Relaxed structures: NbWSi4

Biaxial strain was applied to NbWSi4 in the (010) plane. Positive strain is tensile. Indices refer to the conventional cell of the ordered crystal (Amm2). The atoms and the rest of the lattice relaxed, so that the only stress is the imposed one.

NbWSi4 (Amm2), -1.2% biaxial strain in the (010) plane, relaxed in r2SCAN (VASP):
{"group": "Amm2", "cell": {"a": 4.0, "b": 3.337, "c": 12.624}, "sites": [["Nb", "2b", 0.5, 0, 0.101], ["Si", "2a", 0, 0, 0.2448], ["Si", "2a", 0, 0, 0.5572], ["Si", "2b", 0.5, 0, 0.4326], ["Si", "2b", 0.5, 0, 0.7664], ["W", "2a", 0, 0, 0.898]]}

NbWSi4 (Amm2), -1.2% biaxial strain in the (010) plane, relaxed in PBEsol (VASP):
{"group": "Amm2", "cell": {"a": 4.041, "b": 3.302, "c": 12.512}, "sites": [["Nb", "2b", 0.5, 0, 0.9], ["Si", "2a", 0, 0, 0.4396], ["Si", "2a", 0, 0, 0.757], ["Si", "2b", 0.5, 0, 0.2341], ["Si", "2b", 0.5, 0, 0.5682], ["W", "2a", 0, 0, 0.1011]]}

NbWSi4 (Amm2), -1.2% biaxial strain in the (010) plane, relaxed in PBE (CP2K):
{"group": "Amm2", "cell": {"a": 4.07, "b": 3.335, "c": 12.625}, "sites": [["Nb", "2b", 0.5, 0, 0.1004], ["Si", "2a", 0, 0, 0.2434], ["Si", "2a", 0, 0, 0.5592], ["Si", "2b", 0.5, 0, 0.4321], ["Si", "2b", 0.5, 0, 0.7664], ["W", "2a", 0, 0, 0.8985]]}

NbWSi4 (Amm2), +1.2% biaxial strain in the (010) plane, relaxed in r2SCAN (VASP):
{"group": "Amm2", "cell": {"a": 4.097, "b": 3.275, "c": 12.931}, "sites": [["Nb", "2b", 0.5, 0, 0.8982], ["Si", "2a", 0, 0, 0.4444], ["Si", "2a", 0, 0, 0.7563], ["Si", "2b", 0.5, 0, 0.2325], ["Si", "2b", 0.5, 0, 0.5658], ["W", "2a", 0, 0, 0.1028]]}

NbWSi4 (Amm2), +1.2% biaxial strain in the (010) plane, relaxed in PBEsol (VASP):
{"group": "Amm2", "cell": {"a": 4.139, "b": 3.232, "c": 12.816}, "sites": [["Nb", "2b", 0.5, 0, 0.1006], ["Si", "2a", 0, 0, 0.2412], ["Si", "2a", 0, 0, 0.5588], ["Si", "2b", 0.5, 0, 0.4332], ["Si", "2b", 0.5, 0, 0.7679], ["W", "2a", 0, 0, 0.8984]]}

NbWSi4 (Amm2), +1.2% biaxial strain in the (010) plane, relaxed in PBE (CP2K):
{"group": "Amm2", "cell": {"a": 4.169, "b": 3.267, "c": 12.931}, "sites": [["Nb", "2b", 0.5, 0, 0.101], ["Si", "2a", 0, 0, 0.2418], ["Si", "2a", 0, 0, 0.5575], ["Si", "2b", 0.5, 0, 0.4335], ["Si", "2b", 0.5, 0, 0.7682], ["W", "2a", 0, 0, 0.898]]}

NbWSi4 (Amm2), +2.4% biaxial strain in the (010) plane, relaxed in r2SCAN (VASP):
{"group": "Amm2", "cell": {"a": 4.145, "b": 3.242, "c": 13.084}, "sites": [["Nb", "2b", 0.5, 0, 0.8979], ["Si", "2a", 0, 0, 0.4453], ["Si", "2a", 0, 0, 0.7569], ["Si", "2b", 0.5, 0, 0.2318], ["Si", "2b", 0.5, 0, 0.5651], ["W", "2a", 0, 0, 0.103]]}

NbWSi4 (Amm2), +2.4% biaxial strain in the (010) plane, relaxed in PBEsol (VASP):
{"group": "Amm2", "cell": {"a": 4.188, "b": 3.188, "c": 12.968}, "sites": [["Nb", "2b", 0.5, 0, 0.1009], ["Si", "2a", 0, 0, 0.2402], ["Si", "2a", 0, 0, 0.5581], ["Si", "2b", 0.5, 0, 0.4339], ["Si", "2b", 0.5, 0, 0.7687], ["W", "2a", 0, 0, 0.8981]]}

NbWSi4 (Amm2), +2.4% biaxial strain in the (010) plane, relaxed in PBE (CP2K):
{"group": "Amm2", "cell": {"a": 4.218, "b": 3.224, "c": 13.085}, "sites": [["Nb", "2b", 0.5, 0, 0.1012], ["Si", "2a", 0, 0, 0.241], ["Si", "2a", 0, 0, 0.5569], ["Si", "2b", 0.5, 0, 0.4342], ["Si", "2b", 0.5, 0, 0.7689], ["W", "2a", 0, 0, 0.8978]]}

NbWSi4 (Amm2), +2.4% biaxial strain in the (010) plane, other dimensions held, relaxed in r2SCAN (VASP):
{"group": "Amm2", "cell": {"a": 4.145, "b": 3.306, "c": 13.084}, "sites": [["Nb", "2b", 0.5, 0, 0.1019], ["Si", "2a", 0, 0, 0.2446], ["Si", "2a", 0, 0, 0.554], ["Si", "2b", 0.5, 0, 0.4348], ["Si", "2b", 0.5, 0, 0.7677], ["W", "2a", 0, 0, 0.897]]}

NbWSi4 (Amm2), +2.4% biaxial strain in the (010) plane, other dimensions held, relaxed in PBEsol (VASP):
{"group": "Amm2", "cell": {"a": 4.188, "b": 3.268, "c": 12.968}, "sites": [["Nb", "2b", 0.5, 0, 0.8993], ["Si", "2a", 0, 0, 0.4427], ["Si", "2a", 0, 0, 0.7579], ["Si", "2b", 0.5, 0, 0.232], ["Si", "2b", 0.5, 0, 0.5662], ["W", "2a", 0, 0, 0.1018]]}

NbWSi4 (Amm2), +2.4% biaxial strain in the (010) plane, other dimensions held, relaxed in PBE (CP2K):
{"group": "Amm2", "cell": {"a": 4.218, "b": 3.302, "c": 13.085}, "sites": [["Nb", "2b", 0.5, 0, 0.1011], ["Si", "2a", 0, 0, 0.2427], ["Si", "2a", 0, 0, 0.556], ["Si", "2b", 0.5, 0, 0.4342], ["Si", "2b", 0.5, 0, 0.7682], ["W", "2a", 0, 0, 0.8978]]}
